Relaxed structures from a DFT study of Ge (Fd-3m) with B on 1.56% of the Ge sites (6.8×10²⁰ cm⁻³); periodic array of neutral dopants, at the undoped r2SCAN lattice

They can include metastable forms, forms that only their symmetry keeps from distorting, and reference structures, such as a clean host or a free molecule. Many lattices were held, and may come from another functional.

A doped cell (1 B and 63 Ge atoms), relaxed in r2SCAN on the undoped crystal's lattice:
64
Lattice="11.353 0 0 0 11.353 0 0 0 11.353" pbc="T T T"
Ge 0.658 0.697 0.653
Ge 6.441 0.727 0.652
Ge 3.55 3.546 0.704
Ge 9.211 3.499 0.653
Ge 0.707 6.39 0.705
Ge 6.391 6.387 0.703
Ge 3.548 9.228 0.705
Ge 9.244 9.282 0.654
Ge 4.99 2.121 2.102
Ge 10.644 2.131 2.114
Ge 7.812 4.945 2.104
Ge 2.129 4.967 2.126
Ge 4.97 7.809 2.13
Ge 10.637 7.83 2.106
Ge 7.806 10.644 2.114
Ge 2.105 10.651 2.102
Ge 3.548 0.71 3.544
Ge 9.224 0.711 3.545
Ge 0.706 3.545 3.546
Ge 6.39 3.543 3.543
Ge 3.548 6.388 3.546
Ge 9.224 6.387 3.546
Ge 0.708 9.229 3.546
Ge 6.392 9.232 3.551
Ge 2.106 2.121 4.986
Ge 7.808 2.133 4.976
Ge 10.638 4.946 4.988
Ge 4.969 4.967 4.966
Ge 2.132 7.81 4.967
Ge 7.816 7.831 4.991
Ge 10.645 10.647 4.977
Ge 4.993 10.658 4.991
Ge 0.657 0.728 6.439
Ge 6.444 0.701 6.441
Ge 3.546 3.544 6.386
Ge 9.242 3.497 6.438
Ge 0.707 6.388 6.386
Ge 6.391 6.389 6.387
Ge 3.553 9.232 6.389
Ge 9.213 9.281 6.441
Ge 4.978 2.132 7.805
Ge 2.107 4.946 7.808
Ge 7.807 4.958 7.803
Ge 4.994 7.832 7.812
Ge 10.645 7.818 7.805
Ge 2.119 10.644 7.804
Ge 10.476 1.963 7.974
Ge 7.979 10.818 7.974
Ge 3.548 0.711 9.222
B 9.227 0.715 9.222
Ge 0.657 3.499 9.207
Ge 6.442 3.496 9.238
Ge 3.549 6.388 9.221
Ge 9.225 6.388 9.222
Ge 0.657 9.28 9.24
Ge 6.445 9.282 9.209
Ge 7.977 1.963 10.472
Ge 10.476 10.818 10.471
Ge 2.118 2.132 10.639
Ge 4.991 4.946 10.634
Ge 10.646 4.961 10.642
Ge 2.108 7.829 10.634
Ge 7.81 7.82 10.642
Ge 4.98 10.645 10.642
